Relaxed structures: Al4CO4

A uniaxial stress strained Al4CO4 along [010]. Positive strain is tensile. The atoms and the rest of the lattice relaxed, so that the only stress is the imposed one.

Al4CO4 (Cmc21), -2% uniaxial strain along [010], relaxed in r2SCAN:
{"group": "Cmc2_1", "cell": {"a": 5.765, "b": 8.368, "c": 9.148}, "sites": [["Al", "4a", 0, 0.0592, 0.9981], ["Al", "4a", 0, 0.398, 0.92], ["Al", "8b", 0.2284, 0.3347, 0.209], ["C", "4a", 0, 0.193, 0.8234], ["O", "4a", 0, 0.1923, 0.1541], ["O", "4a", 0, 0.4406, 0.2993], ["O", "8b", 0.2459, 0.067, 0.5332]]}

Al4CO4 (Cmc21), -2% uniaxial strain along [010], relaxed in PBEsol:
{"group": "Cmc2_1", "cell": {"a": 5.788, "b": 8.38, "c": 9.173}, "sites": [["Al", "4a", 0, 0.059, 0.9977], ["Al", "4a", 0, 0.3974, 0.9205], ["Al", "8b", 0.2286, 0.3349, 0.2091], ["C", "4a", 0, 0.1927, 0.8234], ["O", "4a", 0, 0.1924, 0.1539], ["O", "4a", 0, 0.4406, 0.2996], ["O", "8b", 0.2456, 0.0673, 0.533]]}

Al4CO4 (Cmc21), -2% uniaxial strain along [010], relaxed in r2SCAN+D3(BJ)-ATM:
{"group": "Cmc2_1", "cell": {"a": 5.758, "b": 8.34, "c": 9.128}, "sites": [["Al", "4a", 0, 0.0586, 0.9979], ["Al", "4a", 0, 0.3978, 0.9199], ["Al", "8b", 0.2284, 0.3342, 0.2091], ["C", "4a", 0, 0.1928, 0.8234], ["O", "4a", 0, 0.1912, 0.1546], ["O", "4a", 0, 0.4403, 0.2994], ["O", "8b", 0.2459, 0.0677, 0.533]]}

Al4CO4 (Cmc21), -1% uniaxial strain along [010], relaxed in r2SCAN:
{"group": "Cmc2_1", "cell": {"a": 5.751, "b": 8.453, "c": 9.122}, "sites": [["Al", "4a", 0, 0.0605, 0.9986], ["Al", "4a", 0, 0.3982, 0.9194], ["Al", "8b", 0.2286, 0.3353, 0.2089], ["C", "4a", 0, 0.1941, 0.824], ["O", "4a", 0, 0.1938, 0.1543], ["O", "4a", 0, 0.4413, 0.2988], ["O", "8b", 0.2454, 0.0661, 0.5331]]}

Al4CO4 (Cmc21), -1% uniaxial strain along [010], relaxed in PBEsol:
{"group": "Cmc2_1", "cell": {"a": 5.774, "b": 8.466, "c": 9.146}, "sites": [["Al", "4a", 0, 0.0604, 0.9983], ["Al", "4a", 0, 0.3977, 0.9199], ["Al", "8b", 0.2288, 0.3355, 0.209], ["C", "4a", 0, 0.1938, 0.8239], ["O", "4a", 0, 0.1939, 0.1541], ["O", "4a", 0, 0.4413, 0.2991], ["O", "8b", 0.245, 0.0663, 0.533]]}

Al4CO4 (Cmc21), -1% uniaxial strain along [010], relaxed in r2SCAN+D3(BJ)-ATM:
{"group": "Cmc2_1", "cell": {"a": 5.744, "b": 8.425, "c": 9.1}, "sites": [["Al", "4a", 0, 0.0599, 0.9984], ["Al", "4a", 0, 0.3981, 0.9193], ["Al", "8b", 0.2286, 0.3347, 0.209], ["C", "4a", 0, 0.1939, 0.8239], ["O", "4a", 0, 0.1926, 0.1548], ["O", "4a", 0, 0.4409, 0.2989], ["O", "8b", 0.2454, 0.0668, 0.533]]}

Al4CO4 (Cmc21), +1% uniaxial strain along [010], relaxed in r2SCAN:
{"group": "Cmc2_1", "cell": {"a": 5.725, "b": 8.624, "c": 9.068}, "sites": [["Al", "4a", 0, 0.0631, 0.9998], ["Al", "4a", 0, 0.3989, 0.9183], ["Al", "8b", 0.229, 0.3364, 0.2087], ["C", "4a", 0, 0.1963, 0.825], ["O", "4a", 0, 0.1967, 0.1546], ["O", "4a", 0, 0.4423, 0.2981], ["O", "8b", 0.2444, 0.0643, 0.5331]]}

Al4CO4 (Cmc21), +1% uniaxial strain along [010], relaxed in PBEsol:
{"group": "Cmc2_1", "cell": {"a": 5.747, "b": 8.637, "c": 9.093}, "sites": [["Al", "4a", 0, 0.0631, 0.9994], ["Al", "4a", 0, 0.3984, 0.9188], ["Al", "8b", 0.2292, 0.3366, 0.2087], ["C", "4a", 0, 0.1961, 0.825], ["O", "4a", 0, 0.1969, 0.1543], ["O", "4a", 0, 0.4424, 0.2984], ["O", "8b", 0.2441, 0.0644, 0.5329]]}

Al4CO4 (Cmc21), +1% uniaxial strain along [010], relaxed in r2SCAN+D3(BJ)-ATM:
{"group": "Cmc2_1", "cell": {"a": 5.718, "b": 8.595, "c": 9.047}, "sites": [["Al", "4a", 0, 0.0626, 0.9996], ["Al", "4a", 0, 0.3987, 0.9181], ["Al", "8b", 0.229, 0.3358, 0.2088], ["C", "4a", 0, 0.1961, 0.8249], ["O", "4a", 0, 0.1955, 0.1552], ["O", "4a", 0, 0.442, 0.2981], ["O", "8b", 0.2444, 0.0649, 0.5329]]}

Al4CO4 (Cmc21), +2% uniaxial strain along [010], relaxed in r2SCAN:
{"group": "Cmc2_1", "cell": {"a": 5.712, "b": 8.709, "c": 9.042}, "sites": [["Al", "4a", 0, 0.0644, 0.0004], ["Al", "4a", 0, 0.3993, 0.9177], ["Al", "8b", 0.2293, 0.3369, 0.2086], ["C", "4a", 0, 0.1974, 0.8255], ["O", "4a", 0, 0.1981, 0.1547], ["O", "4a", 0, 0.4428, 0.2977], ["O", "8b", 0.244, 0.0634, 0.533]]}

Al4CO4 (Cmc21), +2% uniaxial strain along [010], relaxed in PBEsol:
{"group": "Cmc2_1", "cell": {"a": 5.733, "b": 8.722, "c": 9.067}, "sites": [["Al", "4a", 0, 0.0644, 0], ["Al", "4a", 0, 0.3987, 0.9183], ["Al", "8b", 0.2294, 0.3371, 0.2086], ["C", "4a", 0, 0.1972, 0.8255], ["O", "4a", 0, 0.1984, 0.1544], ["O", "4a", 0, 0.4428, 0.2981], ["O", "8b", 0.2436, 0.0635, 0.5329]]}

Al4CO4 (Cmc21), +2% uniaxial strain along [010], relaxed in r2SCAN+D3(BJ)-ATM:
{"group": "Cmc2_1", "cell": {"a": 5.705, "b": 8.681, "c": 9.02}, "sites": [["Al", "4a", 0, 0.0638, 0.0002], ["Al", "4a", 0, 0.3991, 0.9175], ["Al", "8b", 0.2292, 0.3363, 0.2086], ["C", "4a", 0, 0.1972, 0.8254], ["O", "4a", 0, 0.197, 0.1553], ["O", "4a", 0, 0.4425, 0.2978], ["O", "8b", 0.244, 0.064, 0.5328]]}

Al4CO4 (Cmc21), +2% uniaxial strain along [010], other dimensions held, relaxed in r2SCAN:
{"group": "Cmc2_1", "cell": {"a": 5.738, "b": 8.709, "c": 9.095}, "sites": [["Al", "4a", 0, 0.0646, 0.0003], ["Al", "4a", 0, 0.3994, 0.9183], ["Al", "8b", 0.2291, 0.3376, 0.2086], ["C", "4a", 0, 0.1972, 0.8251], ["O", "4a", 0, 0.1993, 0.1536], ["O", "4a", 0, 0.4429, 0.2979], ["O", "8b", 0.2442, 0.0628, 0.5334]]}

Al4CO4 (Cmc21), +2% uniaxial strain along [010], other dimensions held, relaxed in PBEsol:
{"group": "Cmc2_1", "cell": {"a": 5.76, "b": 8.722, "c": 9.12}, "sites": [["Al", "4a", 0, 0.0646, 0.9999], ["Al", "4a", 0, 0.3988, 0.9189], ["Al", "8b", 0.2293, 0.3379, 0.2086], ["C", "4a", 0, 0.1969, 0.8251], ["O", "4a", 0, 0.1997, 0.1532], ["O", "4a", 0, 0.443, 0.2983], ["O", "8b", 0.2439, 0.0628, 0.5332]]}

Al4CO4 (Cmc21), +2% uniaxial strain along [010], other dimensions held, relaxed in r2SCAN+D3(BJ)-ATM:
{"group": "Cmc2_1", "cell": {"a": 5.731, "b": 8.681, "c": 9.074}, "sites": [["Al", "4a", 0, 0.064, 0.0002], ["Al", "4a", 0, 0.3992, 0.9182], ["Al", "8b", 0.2291, 0.337, 0.2086], ["C", "4a", 0, 0.197, 0.8251], ["O", "4a", 0, 0.1982, 0.1541], ["O", "4a", 0, 0.4426, 0.298], ["O", "8b", 0.2442, 0.0634, 0.5332]]}
